Cubic GaPd2Ge from first principles

This crystal was derived from LiPd2Ge (Fm-3m) by replacing Li by Ga.

Method
PBEsol: plane-wave DFT, gave the structure
PET-OMAD-S: machine-learned potential, relaxed for itself

Computing times, on virtual CPUs of a shared Intel Xeon (Granite Rapids) server
Method | k-points | One run
PBEsol | 10×10×10 | 14 s on 1 CPU
r2SCAN | 10×10×10 | 10 s on 1 CPU
PET-OMAD-S | n/a | under 1 s on 1 CPU
One run is the wall time to compute the 4-atom cell from scratch, at fixed geometry with those k-points, plus any analysis of its bands, orbitals and charges, which differs between methods.

The plasma energy is the unscreened one, from the bands' slopes on the Fermi surface, which was sampled on a fine grid of its own, and not on the k-mesh. It is not the plasmon's energy, which is shifted by transitions between bands. Among metals that have been measured, Drude fits to optical data mostly come within 10% of such values for simple and noble metals. They are up to about 40% lower for transition metals and their compounds, and lower still for strongly correlated ones. The resistivity is only the part that phonons cause in a perfect, ordered crystal, by the Boltzmann equation with harmonic phonons and no thermal expansion. In tests, half of 74 compounds measured 1.1 to 2 times r2SCAN's value, or 1.2 to 2.1 times PBEsol's, in part from their defects. A quarter measured more, carbides often several times as much, and a few about a third less than was computed.

Structure
The crystal is cubic (Fm-3m). Its primitive cell in JSON:
{"lattice_angstrom": [[0.0, 3.0867, 3.0867], [3.0867, 0.0, 3.0867], [3.0867, 3.0867, 0.0]], "species": ["Ga", "Ge", "Pd", "Pd"], "fractional": [[0.5, 0.5, 0.5], [0.0, 0.0, 0.0], [0.25, 0.25, 0.25], [0.75, 0.75, 0.75]]}

Properties
Formation energy (eV/atom): PBEsol gives −0.443, PET-OMAD-S gives −0.420
Volume per atom (Å³): PBEsol gives 14.70, PET-OMAD-S gives 14.78
Resistivity from phonons at 300 K (mean over directions), in μΩ cm: PBEsol gives 23.7
Drude plasma energy (mean over directions), in eV: PBEsol gives 6.68

It has no band gap in PBEsol, and the states at the Fermi level are mainly Pd d, Ge p and Ga p.

Stability
At 0 K, PBEsol finds no imaginary vibration in a supercell of 108 atoms, though PET-OMAD-S finds a vibration that is very soft or unstable.